Relaxed structures: Zn3GeSb4

One point defect at a time was put into Zn3GeSb4: Zn vacancy (site 1 of 2); Ge-on-Zn antisite (site 1 of 2); Zn interstitial. The perfect cell has 32 atoms. Its lattice was held, and the atoms relaxed.

Zn3GeSb4 (I-42m), relaxed in r2SCAN:
{"group": "I-42m", "cell": {"a": 5.953, "c": 12.61}, "sites": [["Ge", "2b", 0, 0, 0.5], ["Sb", "8i", 0.2474, 0.2474, 0.8755], ["Zn", "2a", 0, 0, 0], ["Zn", "4d", 0, 0.5, 0.25]]}

Zn3GeSb4 (I-42m), relaxed in PBEsol:
{"group": "I-42m", "cell": {"a": 5.916, "c": 12.539}, "sites": [["Ge", "2b", 0, 0, 0.5], ["Sb", "8i", 0.2465, 0.2465, 0.875], ["Zn", "2a", 0, 0, 0], ["Zn", "4d", 0, 0.5, 0.25]]}

A neutral Zn vacancy (site 1 of 2) in Zn3GeSb4 (I-42m), 32-atom cell, relaxed in r2SCAN:
{"group": "I-4m2", "cell": {"a": 8.418, "c": 25.22}, "sites": [["Ge", "4e", 0, 0, 0.2431], ["Ge", "4f", 0, 0.5, 0.5021], ["Sb", "8i", 0, 0.2172, 0.4531], ["Sb", "8i", 0, 0.2441, 0.6902], ["Sb", "8i", 0, 0.2477, 0.9361], ["Sb", "8i", 0, 0.2633, 0.183], ["Zn", "2a", 0, 0, 0], ["Zn", "2c", 0, 0.5, 0.25], ["Zn", "2d", 0, 0.5, 0.75], ["Zn", "16j", 0.2392, 0.2412, 0.3776]]}

A neutral Zn vacancy (site 1 of 2) in Zn3GeSb4 (I-42m), 32-atom cell, relaxed in PBEsol:
{"group": "I-4m2", "cell": {"a": 8.367, "c": 25.078}, "sites": [["Ge", "4e", 0, 0, 0.2423], ["Ge", "4f", 0, 0.5, 0.5012], ["Sb", "8i", 0, 0.2111, 0.4535], ["Sb", "8i", 0, 0.2442, 0.6902], ["Sb", "8i", 0, 0.2478, 0.9359], ["Sb", "8i", 0, 0.265, 0.1821], ["Zn", "2a", 0, 0, 0], ["Zn", "2c", 0, 0.5, 0.25], ["Zn", "2d", 0, 0.5, 0.75], ["Zn", "16j", 0.2367, 0.2402, 0.3782]]}

A neutral Ge-on-Zn antisite (site 1 of 2) in Zn3GeSb4 (I-42m), 32-atom cell, relaxed in r2SCAN:
{"group": "I-4m2", "cell": {"a": 8.418, "c": 25.22}, "sites": [["Ge", "2a", 0, 0, 0], ["Ge", "4e", 0, 0, 0.2511], ["Ge", "4f", 0, 0.5, 0.0027], ["Sb", "8i", 0, 0.245, 0.437], ["Sb", "8i", 0, 0.252, 0.1886], ["Sb", "8i", 0, 0.2527, 0.9361], ["Sb", "8i", 0, 0.2538, 0.6871], ["Zn", "2b", 0, 0, 0.5], ["Zn", "2c", 0, 0.5, 0.25], ["Zn", "2d", 0, 0.5, 0.75], ["Zn", "16j", 0.2464, 0.2526, 0.3741]]}

A neutral Ge-on-Zn antisite (site 1 of 2) in Zn3GeSb4 (I-42m), 32-atom cell, relaxed in PBEsol:
{"group": "I-4m2", "cell": {"a": 8.367, "c": 25.078}, "sites": [["Ge", "2a", 0, 0, 0], ["Ge", "4e", 0, 0, 0.2512], ["Ge", "4f", 0, 0.5, 0.0028], ["Sb", "8i", 0, 0.2437, 0.4368], ["Sb", "8i", 0, 0.2527, 0.1884], ["Sb", "8i", 0, 0.253, 0.9356], ["Sb", "8i", 0, 0.255, 0.6868], ["Zn", "2b", 0, 0, 0.5], ["Zn", "2c", 0, 0.5, 0.25], ["Zn", "2d", 0, 0.5, 0.75], ["Zn", "16j", 0.2465, 0.2528, 0.3741]]}

A neutral Zn interstitial in Zn3GeSb4 (I-42m), 32-atom cell, relaxed in r2SCAN:
33
Lattice="5.9526 5.9526 0 -5.9526 5.9526 0 0 5.9526 12.6101" pbc="T T T"
Zn 0.044 0.071 0.047
Ge -2.909 3.022 0.048
Ge 2.998 3.022 0.048
Zn 0.045 5.973 0.047
Sb 1.513 4.523 1.638
Sb -1.465 7.433 1.582
Sb 4.528 7.474 1.638
Sb 1.554 10.516 1.582
Zn 0.044 8.975 3.017
Zn 0.044 3.022 3.195
Zn -2.932 5.998 3.206
Zn 3.021 5.998 3.207
Sb -1.525 4.423 4.744
Sb -4.338 7.573 4.744
Sb 1.407 7.486 4.751
Sb -1.318 10.463 4.751
Ge -0.148 5.998 6.353
Zn 3.021 8.887 6.353
Zn -2.932 9.062 6.353
Zn -2.932 11.951 6.353
Ge 0.237 11.951 6.353
Sb -1.525 7.573 7.962
Sb 1.614 10.376 7.962
Sb -4.546 10.463 7.954
Sb -1.318 13.439 7.954
Zn 0.044 8.975 9.511
Zn -2.932 11.951 9.498
Zn 3.021 11.951 9.5
Zn 0.044 14.927 9.688
Sb 1.513 7.474 11.067
Sb -1.425 10.476 11.067
Sb 4.487 10.516 11.124
Sb 1.554 13.386 11.124

A neutral Zn interstitial in Zn3GeSb4 (I-42m), 32-atom cell, relaxed in PBEsol:
33
Lattice="5.9163 5.9163 0 -5.9163 5.9163 0 0 5.9163 12.5389" pbc="T T T"
Zn 0.045 0.077 0.047
Ge -2.882 3.004 0.047
Ge 2.97 3.003 0.047
Zn 0.043 5.93 0.047
Sb 1.5 4.504 1.643
Sb -1.462 7.373 1.573
Sb 4.504 7.42 1.643
Sb 1.551 10.467 1.573
Zn 0.044 8.92 2.972
Zn 0.044 3.004 3.178
Zn -2.914 5.962 3.203
Zn 3.002 5.962 3.21
Sb -1.526 4.38 4.715
Sb -4.302 7.543 4.715
Sb 1.388 7.451 4.714
Sb -1.299 10.388 4.714
Ge -0.154 5.961 6.317
Zn 3.002 8.807 6.317
Zn -2.914 9.033 6.317
Zn -2.914 11.878 6.321
Ge 0.242 11.879 6.317
Sb -1.525 7.543 7.918
Sb 1.613 10.297 7.918
Sb -4.531 10.385 7.921
Sb -1.297 13.371 7.921
Zn -2.914 11.878 9.42
Zn 3.002 11.878 9.429
Zn 0.044 8.92 9.456
Zn 0.044 14.836 9.667
Sb 1.501 7.419 10.989
Sb -1.413 10.421 10.989
Sb 4.453 10.469 11.062
Sb 1.552 13.287 11.062
